Orthorhombic Ti2VSi2Ge from first principles

The starting structure is that of TiSi (Amm2), with 1/3 of the Ti replaced by V and 1/3 of the Si replaced by Ge in one ordered arrangement.

How was it computed?
Our DFT code relaxed the cell in r2SCAN, with our DFT code's soft PAW datasets, plane waves to 500 eV, Gaussian smearing of 0.1 eV. A copy was also relaxed with PBEsol (our DFT code).

Computing times, on virtual CPUs of a shared Intel Xeon server
Method | k-points | One run
r2SCAN (our DFT code) | 4×15×15 | 2 min on 1 CPU
r2SCAN (VASP) | 4×15×15 | not given
PBEsol (our DFT code) | 4×15×15 | 49 s on 1 CPU
LAK (VASP) | 4×15×15 | not given
HSE06 (our DFT code) | 3×12×12 | 68 s on 4 CPUs
HSE03 (our DFT code) | 3×12×12 | 61 s on 4 CPUs
RPA@r2SCAN (VASP) | n/a | not given
PBEsol+DMFT (w2dynamics) | 12×12×4 | not given
One run is the wall time to compute the 6-atom cell from scratch, at fixed geometry with those k-points, plus any analysis of its bands, orbitals and charges, which differs between methods. The RPA's time for a cell covers about twenty starts of its program, on the primitive cell and several k-meshes, which count as one run. DMFT's k-points and times are for primitive cells, which can have fewer atoms, and one run covers its bands and all the iterations of its loop.

The plasma energy is the unscreened one, from the bands' slopes on the Fermi surface, which was sampled on a fine grid of its own, and not on the k-mesh. It is not the plasmon's energy, which is shifted by transitions between bands. Among metals that have been measured, Drude fits to optical data mostly come within 10% of such values for simple and noble metals. They are up to about 40% lower for transition metals and their compounds, and lower still for strongly correlated ones. The mean over directions is a root mean square. The product ρλ of resistivity and mean free path follows from the Fermi surface alone, which was sampled on a fine grid of its own, and not on the k-mesh. It assumes one mean free path λ for all electrons, and gives neither ρ nor λ by itself. The smaller it is, the less resistivity a thin film's or wire's surfaces add. As a guide to real films it is rough: among metals that have been measured, fits to resistivity against thickness match it for some, and are larger for most, at times tenfold. The mean over directions is a harmonic one.

Where are the atoms?
data_Ti2VSi2Ge
_symmetry_space_group_name_H-M 'Cmmm'
_symmetry_Int_Tables_number 65
_cell_length_a 3.549
_cell_length_b 4.313
_cell_length_c 11.205
_cell_angle_alpha 90
_cell_angle_beta 90
_cell_angle_gamma 90
loop_
_atom_site_label
_atom_site_fract_x
_atom_site_fract_y
_atom_site_fract_z
Si1 0 0 0.1563
Ti1 0 0.5 0.3227
V1 0 0.5 0
Ge1 0 0 0.5

What does the calculation predict?
Formation energy (eV/atom): r2SCAN gives −0.421, PBEsol gives −0.496
Volume per atom (Å³): r2SCAN gives 14.29, PBEsol gives 14.05
Drude plasma energy (mean over directions), in eV: r2SCAN gives 4.28, PBEsol gives 4.31
Resistivity times mean free path, ρλ (mean over directions), in 10⁻¹⁶ Ω m²: r2SCAN gives 12.56, PBEsol gives 11.67

It has no band gap in r2SCAN, and the states at the Fermi level are mainly Ti d and V d. It has none in HSE06 or HSE03 either. Dynamical mean-field theory (PBEsol+DMFT in w2dynamics; U = 3.7 eV and J = 0.57 eV on Ti d; U = 4.9 eV and J = 0.64 eV on V d) describes the paramagnet at 600 K. Such results depend on U and J. The paramagnet is a Fermi liquid. It has a mass enhancement of 1.2 and no large unscreened d moment.

What is known of its stability?
At 0 K, PBEsol finds no imaginary vibration in a supercell of 300 atoms, though the machine-learned potential MACE-MPA-0 finds almost no stiffness against one strain. The RPA's numerical error is about 5 meV per atom in a crystal with a clear gap and 15 in one without, or at times three times that, so it doesn't resolve smaller differences. In RPA@r2SCAN (VASP), at the r2SCAN geometry, this crystal's formation energy from the elements is −0.355 eV/atom.